Relaxed structures: MgCd4S3Se2

In MgCd4S3Se2, a fraction x of the Se atoms was replaced by Te. Every composition used one cell of 20 atoms with 4 of these sites, and the atoms and the lattice relaxed.

MgCd4S3Se2 (Cm), relaxed in HSE06 (VASP):
{"group": "Cm", "cell": {"a": 7.289, "b": 4.209, "c": 17.35, "beta": 98.05}, "sites": [["Cd", "2a", 0.0023, 0, 0.0061], ["Cd", "2a", 0.1981, 0, 0.5951], ["Cd", "2a", 0.2994, 0.5, 0.3984], ["Cd", "2a", 0.4008, 0, 0.202], ["Mg", "2a", 0.0995, 0.5, 0.7985], ["S", "2a", 0.0516, 0, 0.1543], ["S", "2a", 0.3488, 0.5, 0.547], ["S", "2a", 0.4501, 0, 0.3506], ["Se", "2a", 0.1495, 0.5, 0.9481], ["Se", "2a", 0.2499, 0, 0.75]]}

MgCd4S3Se2 (Cm), relaxed in PBEsol (GPAW):
{"group": "Cm", "cell": {"a": 7.211, "b": 4.169, "c": 17.165, "beta": 98.02}, "sites": [["Cd", "2a", 0.0993, 0.5, 0.7976], ["Cd", "2a", 0.2006, 0, 0.6022], ["Cd", "2a", 0.3022, 0.5, 0.4066], ["Cd", "2a", 0.4973, 0.5, 0.9922], ["Mg", "2a", 0.4004, 0, 0.2015], ["S", "2a", 0.0497, 0.5, 0.6492], ["S", "2a", 0.1514, 0, 0.4538], ["S", "2a", 0.4483, 0.5, 0.8445], ["Se", "2a", 0.2506, 0.5, 0.2518], ["Se", "2a", 0.3501, 0, 0.0504]]}

MgCd4S3Se2 (Cm), relaxed in r2SCAN (VASP):
{"group": "Cm", "cell": {"a": 7.28, "b": 4.207, "c": 17.323, "beta": 98.04}, "sites": [["Cd", "2a", 0.0022, 0, 0.0063], ["Cd", "2a", 0.1983, 0, 0.595], ["Cd", "2a", 0.2995, 0.5, 0.3983], ["Cd", "2a", 0.4007, 0, 0.202], ["Mg", "2a", 0.0995, 0.5, 0.7982], ["S", "2a", 0.0514, 0, 0.1545], ["S", "2a", 0.3489, 0.5, 0.547], ["S", "2a", 0.4503, 0, 0.3507], ["Se", "2a", 0.1493, 0.5, 0.9479], ["Se", "2a", 0.25, 0, 0.75]]}

Mg2Cd8S6TeSe3 (Pm), relaxed in PBEsol (GPAW):
{"group": "Pm", "cell": {"a": 7.26, "b": 4.2, "c": 17.307, "beta": 97.94}, "sites": [["Cd", "1a", 0.2031, 0, 0.6038], ["Cd", "1a", 0.5976, 0, 0.799], ["Cd", "1a", 0.8054, 0, 0.4151], ["Cd", "1a", 0.9961, 0, 0.9865], ["Cd", "1b", 0.1007, 0.5, 0.7961], ["Cd", "1b", 0.3031, 0.5, 0.4087], ["Cd", "1b", 0.4952, 0.5, 0.9924], ["Cd", "1b", 0.7003, 0.5, 0.6061], ["Mg", "1a", 0.3822, 0, 0.1977], ["Mg", "1b", 0.9157, 0.5, 0.1931], ["S", "1a", 0.1556, 0, 0.4565], ["S", "1a", 0.5498, 0, 0.6519], ["S", "1a", 0.9478, 0, 0.8405], ["S", "1b", 0.0505, 0.5, 0.6489], ["S", "1b", 0.4475, 0.5, 0.8452], ["S", "1b", 0.6504, 0.5, 0.4591], ["Se", "1a", 0.3451, 0, 0.0478], ["Se", "1b", 0.2535, 0.5, 0.2539], ["Se", "1b", 0.8503, 0.5, 0.0438], ["Te", "1a", 0.7502, 0, 0.2539]]}

MgCd4S3TeSe (Pm), relaxed in PBEsol (GPAW):
{"group": "Pm", "cell": {"a": 7.3, "b": 4.231, "c": 17.446, "beta": 97.84}, "sites": [["Cd", "1a", 0.0029, 0, 0.9846], ["Cd", "1a", 0.201, 0, 0.6046], ["Cd", "1a", 0.599, 0, 0.7955], ["Cd", "1a", 0.8022, 0, 0.413], ["Cd", "1b", 0.097, 0.5, 0.7944], ["Cd", "1b", 0.3074, 0.5, 0.4161], ["Cd", "1b", 0.4858, 0.5, 0.9828], ["Cd", "1b", 0.702, 0.5, 0.6054], ["Mg", "1a", 0.4148, 0, 0.1915], ["Mg", "1b", 0.8874, 0.5, 0.2108], ["S", "1a", 0.1511, 0, 0.4586], ["S", "1a", 0.5495, 0, 0.649], ["S", "1a", 0.9475, 0, 0.8393], ["S", "1b", 0.0497, 0.5, 0.6486], ["S", "1b", 0.4447, 0.5, 0.8379], ["S", "1b", 0.6554, 0.5, 0.4593], ["Se", "1a", 0.3505, 0, 0.0424], ["Se", "1a", 0.7482, 0, 0.2595], ["Te", "1b", 0.2577, 0.5, 0.2558], ["Te", "1b", 0.8463, 0.5, 0.0507]]}

MgCd4S3TeSe (Pm), relaxed in r2SCAN (VASP):
{"group": "Pm", "cell": {"a": 7.381, "b": 4.274, "c": 17.59, "beta": 97.9}, "sites": [["Cd", "1a", 0.0048, 0, 0.9857], ["Cd", "1a", 0.2009, 0, 0.6043], ["Cd", "1a", 0.5989, 0, 0.796], ["Cd", "1a", 0.802, 0, 0.4115], ["Cd", "1b", 0.0969, 0.5, 0.7945], ["Cd", "1b", 0.3072, 0.5, 0.4152], ["Cd", "1b", 0.485, 0.5, 0.9844], ["Cd", "1b", 0.7018, 0.5, 0.6049], ["Mg", "1a", 0.4152, 0, 0.1929], ["Mg", "1b", 0.8872, 0.5, 0.2105], ["S", "1a", 0.1507, 0, 0.4579], ["S", "1a", 0.5495, 0, 0.6491], ["S", "1a", 0.9478, 0, 0.8398], ["S", "1b", 0.0496, 0.5, 0.6484], ["S", "1b", 0.4444, 0.5, 0.8389], ["S", "1b", 0.6555, 0.5, 0.4583], ["Se", "1a", 0.3515, 0, 0.045], ["Se", "1a", 0.7487, 0, 0.2572], ["Te", "1b", 0.256, 0.5, 0.2542], ["Te", "1b", 0.8466, 0.5, 0.0513]]}

Mg2Cd8S6Te3Se (Pm), relaxed in PBEsol (GPAW):
{"group": "Pm", "cell": {"a": 7.353, "b": 4.257, "c": 17.614, "beta": 97.91}, "sites": [["Cd", "1a", 0.0027, 0, 0.979], ["Cd", "1a", 0.2031, 0, 0.6063], ["Cd", "1a", 0.5976, 0, 0.7965], ["Cd", "1a", 0.8052, 0, 0.421], ["Cd", "1b", 0.0987, 0.5, 0.793], ["Cd", "1b", 0.3083, 0.5, 0.4187], ["Cd", "1b", 0.485, 0.5, 0.9827], ["Cd", "1b", 0.7016, 0.5, 0.609], ["Mg", "1a", 0.3936, 0, 0.1872], ["Mg", "1b", 0.9023, 0.5, 0.2026], ["S", "1a", 0.1547, 0, 0.4615], ["S", "1a", 0.5495, 0, 0.6516], ["S", "1a", 0.9471, 0, 0.8355], ["S", "1b", 0.0504, 0.5, 0.6485], ["S", "1b", 0.4443, 0.5, 0.8386], ["S", "1b", 0.6544, 0.5, 0.4645], ["Se", "1a", 0.3468, 0, 0.0396], ["Te", "1a", 0.7451, 0, 0.2615], ["Te", "1b", 0.2613, 0.5, 0.2586], ["Te", "1b", 0.8484, 0.5, 0.0443]]}

Mg2Cd8S6Te3Se (Pm), relaxed in r2SCAN (VASP):
{"group": "Pm", "cell": {"a": 7.441, "b": 4.305, "c": 17.746, "beta": 97.95}, "sites": [["Cd", "1a", 0.0046, 0, 0.9802], ["Cd", "1a", 0.2032, 0, 0.6059], ["Cd", "1a", 0.5977, 0, 0.7972], ["Cd", "1a", 0.8051, 0, 0.42], ["Cd", "1b", 0.0986, 0.5, 0.7931], ["Cd", "1b", 0.3079, 0.5, 0.4174], ["Cd", "1b", 0.484, 0.5, 0.9843], ["Cd", "1b", 0.7013, 0.5, 0.6087], ["Mg", "1a", 0.3949, 0, 0.1886], ["Mg", "1b", 0.9016, 0.5, 0.2022], ["S", "1a", 0.1546, 0, 0.4607], ["S", "1a", 0.5495, 0, 0.6517], ["S", "1a", 0.9475, 0, 0.836], ["S", "1b", 0.0502, 0.5, 0.6483], ["S", "1b", 0.4439, 0.5, 0.8395], ["S", "1b", 0.6541, 0.5, 0.4637], ["Se", "1a", 0.3477, 0, 0.042], ["Te", "1a", 0.7463, 0, 0.2594], ["Te", "1b", 0.2588, 0.5, 0.2563], ["Te", "1b", 0.8483, 0.5, 0.0448]]}

MgCd4S3Te2 (Cm), relaxed in HSE06 (VASP):
{"group": "Cm", "cell": {"a": 7.498, "b": 4.329, "c": 17.952, "beta": 98.01}, "sites": [["Cd", "2a", 0.0976, 0.5, 0.7925], ["Cd", "2a", 0.2024, 0, 0.6069], ["Cd", "2a", 0.3069, 0.5, 0.4209], ["Cd", "2a", 0.4924, 0.5, 0.977], ["Mg", "2a", 0.4, 0, 0.2007], ["S", "2a", 0.0497, 0.5, 0.6488], ["S", "2a", 0.1544, 0, 0.4633], ["S", "2a", 0.4448, 0.5, 0.8342], ["Te", "2a", 0.2537, 0.5, 0.2616], ["Te", "2a", 0.3482, 0, 0.0441]]}

MgCd4S3Te2 (Cm), relaxed in PBEsol (GPAW):
{"group": "Cm", "cell": {"a": 7.404, "b": 4.283, "c": 17.763, "beta": 97.94}, "sites": [["Cd", "2a", 0.0975, 0.5, 0.7922], ["Cd", "2a", 0.2024, 0, 0.6077], ["Cd", "2a", 0.3074, 0.5, 0.4226], ["Cd", "2a", 0.4917, 0.5, 0.9753], ["Mg", "2a", 0.3999, 0, 0.2002], ["S", "2a", 0.0496, 0.5, 0.6486], ["S", "2a", 0.1548, 0, 0.4642], ["S", "2a", 0.4446, 0.5, 0.8329], ["Te", "2a", 0.2546, 0.5, 0.2638], ["Te", "2a", 0.3475, 0, 0.0425]]}

MgCd4S3Te2 (Cm), relaxed in r2SCAN (VASP):
{"group": "Cm", "cell": {"a": 7.496, "b": 4.333, "c": 17.898, "beta": 97.99}, "sites": [["Cd", "2a", 0.0977, 0.5, 0.7925], ["Cd", "2a", 0.2022, 0, 0.6074], ["Cd", "2a", 0.3072, 0.5, 0.4216], ["Cd", "2a", 0.4921, 0.5, 0.9765], ["Mg", "2a", 0.4002, 0, 0.201], ["S", "2a", 0.0493, 0.5, 0.6484], ["S", "2a", 0.1545, 0, 0.4634], ["S", "2a", 0.4447, 0.5, 0.8334], ["Te", "2a", 0.254, 0.5, 0.2618], ["Te", "2a", 0.348, 0, 0.0439]]}
